Relaxed structures: BaCd2As2

Hydrostatic pressure was applied to BaCd2As2. The atoms and the lattice relaxed at each pressure.

BaCd2As2 (P-3m1), relaxed in r2SCAN (VASP):
{"group": "P-3m1", "cell": {"a": 4.551, "c": 7.738}, "sites": [["As", "2d", "1/3", "2/3", 0.7363], ["Ba", "1a", 0, 0, 0], ["Cd", "2d", "1/3", "2/3", 0.3707]]}

BaCd2As2 (P-3m1), relaxed in mBEEF (VASP):
{"group": "P-3m1", "cell": {"a": 4.554, "c": 7.762}, "sites": [["As", "2d", "1/3", "2/3", 0.7347], ["Ba", "1a", 0, 0, 0], ["Cd", "2d", "1/3", "2/3", 0.3717]]}

BaCd2As2 (P-3m1), relaxed in LAK (VASP):
{"group": "P-3m1", "cell": {"a": 4.639, "c": 7.87}, "sites": [["As", "2d", "1/3", "2/3", 0.7367], ["Ba", "1a", 0, 0, 0], ["Cd", "2d", "1/3", "2/3", 0.3716]]}

BaCd2As2 (P-3m1), at 0.5 GPa, relaxed in r2SCAN (VASP):
{"group": "P-3m1", "cell": {"a": 4.537, "c": 7.711}, "sites": [["As", "2d", "1/3", "2/3", 0.7367], ["Ba", "1a", 0, 0, 0], ["Cd", "2d", "1/3", "2/3", 0.3706]]}

BaCd2As2 (P-3m1), at 0.5 GPa, relaxed in PBEsol (VASP):
{"group": "P-3m1", "cell": {"a": 4.49, "c": 7.578}, "sites": [["As", "2d", "1/3", "2/3", 0.7396], ["Ba", "1a", 0, 0, 0], ["Cd", "2d", "1/3", "2/3", 0.37]]}

BaCd2As2 (P-3m1), at 0.5 GPa, relaxed in LDA (Quantum ESPRESSO):
{"group": "P-3m1", "cell": {"a": 4.443, "c": 7.504}, "sites": [["As", "2d", "1/3", "2/3", 0.739], ["Ba", "1a", 0, 0, 0], ["Cd", "2d", "1/3", "2/3", 0.3696]]}

BaCd2As2 (P-3m1), at 0.5 GPa, relaxed in mBEEF (VASP):
{"group": "P-3m1", "cell": {"a": 4.539, "c": 7.732}, "sites": [["As", "2d", "1/3", "2/3", 0.7353], ["Ba", "1a", 0, 0, 0], ["Cd", "2d", "1/3", "2/3", 0.3717]]}

BaCd2As2 (P-3m1), at 0.5 GPa, relaxed in LAK (VASP):
{"group": "P-3m1", "cell": {"a": 4.624, "c": 7.837}, "sites": [["As", "2d", "1/3", "2/3", 0.7371], ["Ba", "1a", 0, 0, 0], ["Cd", "2d", "1/3", "2/3", 0.3713]]}

BaCd2As2 (P-3m1), at 1 GPa, relaxed in r2SCAN (VASP):
{"group": "P-3m1", "cell": {"a": 4.523, "c": 7.684}, "sites": [["As", "2d", "1/3", "2/3", 0.7372], ["Ba", "1a", 0, 0, 0], ["Cd", "2d", "1/3", "2/3", 0.3705]]}

BaCd2As2 (P-3m1), at 1 GPa, relaxed in PBEsol (VASP):
{"group": "P-3m1", "cell": {"a": 4.478, "c": 7.551}, "sites": [["As", "2d", "1/3", "2/3", 0.7401], ["Ba", "1a", 0, 0, 0], ["Cd", "2d", "1/3", "2/3", 0.3699]]}

BaCd2As2 (P-3m1), at 1 GPa, relaxed in LDA (Quantum ESPRESSO):
{"group": "P-3m1", "cell": {"a": 4.432, "c": 7.483}, "sites": [["As", "2d", "1/3", "2/3", 0.7394], ["Ba", "1a", 0, 0, 0], ["Cd", "2d", "1/3", "2/3", 0.3694]]}

BaCd2As2 (P-3m1), at 1 GPa, relaxed in mBEEF (VASP):
{"group": "P-3m1", "cell": {"a": 4.524, "c": 7.704}, "sites": [["As", "2d", "1/3", "2/3", 0.7358], ["Ba", "1a", 0, 0, 0], ["Cd", "2d", "1/3", "2/3", 0.3716]]}

BaCd2As2 (P-3m1), at 1 GPa, relaxed in LAK (VASP):
{"group": "P-3m1", "cell": {"a": 4.609, "c": 7.81}, "sites": [["As", "2d", "1/3", "2/3", 0.7375], ["Ba", "1a", 0, 0, 0], ["Cd", "2d", "1/3", "2/3", 0.3712]]}

BaCd2As2 (P-3m1), at 2 GPa, relaxed in r2SCAN (VASP):
{"group": "P-3m1", "cell": {"a": 4.499, "c": 7.633}, "sites": [["As", "2d", "1/3", "2/3", 0.7381], ["Ba", "1a", 0, 0, 0], ["Cd", "2d", "1/3", "2/3", 0.3704]]}

BaCd2As2 (P-3m1), at 2 GPa, relaxed in PBEsol (VASP):
{"group": "P-3m1", "cell": {"a": 4.455, "c": 7.499}, "sites": [["As", "2d", "1/3", "2/3", 0.7411], ["Ba", "1a", 0, 0, 0], ["Cd", "2d", "1/3", "2/3", 0.3697]]}

BaCd2As2 (P-3m1), at 2 GPa, relaxed in LDA (Quantum ESPRESSO):
{"group": "P-3m1", "cell": {"a": 4.411, "c": 7.434}, "sites": [["As", "2d", "1/3", "2/3", 0.7403], ["Ba", "1a", 0, 0, 0], ["Cd", "2d", "1/3", "2/3", 0.3694]]}

BaCd2As2 (P-3m1), at 2 GPa, relaxed in mBEEF (VASP):
{"group": "P-3m1", "cell": {"a": 4.497, "c": 7.649}, "sites": [["As", "2d", "1/3", "2/3", 0.7367], ["Ba", "1a", 0, 0, 0], ["Cd", "2d", "1/3", "2/3", 0.3714]]}

BaCd2As2 (P-3m1), at 2 GPa, relaxed in LAK (VASP):
{"group": "P-3m1", "cell": {"a": 4.581, "c": 7.756}, "sites": [["As", "2d", "1/3", "2/3", 0.7384], ["Ba", "1a", 0, 0, 0], ["Cd", "2d", "1/3", "2/3", 0.3709]]}
